Relaxed structures: Rb2SnF6

One point defect at a time was put into Rb2SnF6: F vacancy; Rb vacancy. The perfect cell has 27 atoms. Its lattice was held, and the atoms relaxed.

Rb2SnF6 (P-3), relaxed in PBE (GPAW):
{"group": "P-3", "cell": {"a": 6.181, "c": 4.955}, "sites": [["F", "6g", 0.1516, 0.3121, 0.2216], ["Rb", "2d", "1/3", "2/3", 0.697], ["Sn", "1a", 0, 0, 0]]}

A neutral F vacancy in Rb2SnF6 (P-3), 27-atom cell, spin-polarized, relaxed in PBE (GPAW):
26
Lattice="6.181 0 4.9546 -3.0905 5.3529 4.9546 -3.0905 -5.3529 4.9546" pbc="T T T"
F -1.298 0.825 3.747
F 0.063 -1.687 3.89
F 1.608 0.759 3.923
Sn 0.061 0.009 4.957
F -3.207 -3.559 5.829
F 4.568 -0.795 5.863
F -1.465 -0.764 6
F 0.028 1.705 6.014
F -1.776 4.605 6.079
F 1.389 -0.844 6.173
Rb -0.153 -3.573 6.284
Rb -3.092 1.849 6.413
Rb 3.128 1.775 6.533
Rb -3.08 -1.767 8.367
Rb 3.146 -1.685 8.393
Rb -0.04 3.451 8.409
F -4.531 0.814 8.777
F 3.207 3.482 8.81
F -0.016 -1.708 8.941
F -1.426 0.802 8.864
F 1.429 0.823 8.925
Sn -0.021 -0.02 10.019
F 1.426 -0.824 11.12
F -0.088 1.646 11.132
F -1.478 -0.799 11.153
Sn -0.019 -0.005 14.676

A neutral Rb vacancy in Rb2SnF6 (P-3), 27-atom cell, spin-polarized, relaxed in PBE (GPAW):
{"group": "R3", "cell": {"a": 10.706, "c": 14.864}, "sites": [["F", "9b", 0.0033, 0.8276, 0.5923], ["F", "9b", 0.0046, 0.8173, 0.2607], ["F", "9b", 0.0112, 0.5107, 0.4087], ["F", "9b", 0.1549, 0.8136, 0.0751], ["F", "9b", 0.1564, 0.6725, 0.5907], ["F", "9b", 0.159, 0.8187, 0.4082], ["Rb", "3a", 0, 0, 0.4349], ["Rb", "3a", 0, 0, 0.7743], ["Rb", "9b", 0.0207, 0.3523, 0.8921], ["Sn", "9b", 0.0014, 0.66, 0.3354]]}
